Relaxed structures: AgSn2Bi

Films of AgSn2Bi with (001) faces were cut to different thicknesses. Each has the bulk's composition, and bare surfaces. Indices refer to the conventional cell of the ordered crystal (Cmcm). The in-plane lattice was held at the bulk's, and all atoms relaxed.

AgSn2Bi (Cmcm), relaxed in r2SCAN:
{"group": "Cmcm", "cell": {"a": 4.232, "b": 11.263, "c": 8.719}, "sites": [["Ag", "4c", 0, 0.2004, 0.25], ["Bi", "4c", 0, 0.0694, 0.75], ["Sn", "8f", 0, 0.3631, 0.5221]]}

The (001) surface of AgSn2Bi (Cmcm), 4.3 Å film, relaxed in PBEsol:
4
Lattice="5.9343 0.0238 0 -1.4978 3.9175 0 0 0 16.6635" pbc="T T F"
Sn 0.457 2.42 6.805
Ag 2.526 0.966 8.332
Bi 3.867 3.724 8.332
Sn 0.457 2.42 9.858

The (001) surface of AgSn2Bi (Cmcm), 4.3 Å film, relaxed in r2SCAN:
4
Lattice="6.0158 0.0354 0 -1.5108 3.9516 0 0 0 16.6635" pbc="T T F"
Sn 0.435 2.431 6.809
Ag 2.582 0.987 8.332
Bi 3.974 3.784 8.332
Sn 0.435 2.431 9.854

The (001) surface of AgSn2Bi (Cmcm), 8.5 Å film, relaxed in PBEsol:
8
Lattice="5.9342 0.0239 0 -1.4977 3.9175 0 0 0 20.929" pbc="T T F"
Sn 0.468 2.424 6.928
Bi 3.711 3.664 8.094
Ag 2.352 0.899 8.424
Sn 0.593 2.472 10.101
Sn 3.843 1.47 10.828
Ag 2.085 3.042 12.505
Bi 0.726 0.277 12.835
Sn 3.969 1.517 14.001

The (001) surface of AgSn2Bi (Cmcm), 8.5 Å film, relaxed in r2SCAN:
8
Lattice="6.0158 0.0354 0 -1.5108 3.9516 0 0 0 20.929" pbc="T T F"
Sn 0.503 2.457 6.909
Bi 3.887 3.751 8.011
Ag 2.443 0.934 8.451
Sn 0.574 2.484 10.065
Sn 3.931 1.503 10.864
Ag 2.062 3.053 12.478
Bi 0.618 0.236 12.918
Sn 4.002 1.53 14.02

The (001) surface of AgSn2Bi (Cmcm), 12.8 Å film, relaxed in PBEsol:
12
Lattice="5.9343 0.0238 0 -1.4978 3.9175 0 0 0 25.1946" pbc="T T F"
Sn 0.41 2.402 7.03
Bi 3.6 3.621 8.097
Ag 2.316 0.886 8.415
Sn 0.74 2.528 10.241
Sn 3.898 1.49 10.743
Bi 0.758 0.29 12.597
Ag 2.367 3.15 12.597
Sn 3.898 1.49 14.451
Sn 0.74 2.528 14.953
Ag 2.316 0.886 16.78
Bi 3.6 3.621 17.098
Sn 0.41 2.402 18.164

The (001) surface of AgSn2Bi (Cmcm), 12.8 Å film, relaxed in r2SCAN:
12
Lattice="6.0158 0.0354 0 -1.5108 3.9516 0 0 0 25.1946" pbc="T T F"
Sn 0.271 2.368 6.975
Bi 3.615 3.647 7.916
Ag 2.088 0.798 8.462
Sn 4.067 1.555 10.434
Sn 0.902 2.61 10.396
Bi 0.885 0.338 12.597
Ag 2.674 3.287 12.597
Sn 4.067 1.555 14.76
Sn 0.902 2.61 14.798
Ag 2.088 0.798 16.732
Bi 3.615 3.647 17.279
Sn 0.271 2.368 18.219

The (001) surface of AgSn2Bi (Cmcm), 17.1 Å film, relaxed in PBEsol:
16
Lattice="5.9342 0.0239 0 -1.4977 3.9175 0 0 0 29.4602" pbc="T T F"
Sn 0.34 2.375 6.996
Bi 3.598 3.621 8.18
Ag 2.293 0.877 8.365
Sn 0.582 2.468 10.181
Sn 3.75 1.434 10.791
Bi 0.642 0.246 12.568
Ag 2.21 3.09 12.593
Sn 3.771 1.442 14.449
Sn 0.666 2.5 15.011
Ag 2.226 0.851 16.867
Bi 3.795 3.696 16.893
Sn 0.687 2.508 18.669
Sn 3.854 1.473 19.279
Ag 2.144 3.064 21.095
Bi 0.839 0.321 21.28
Sn 4.097 1.566 22.464
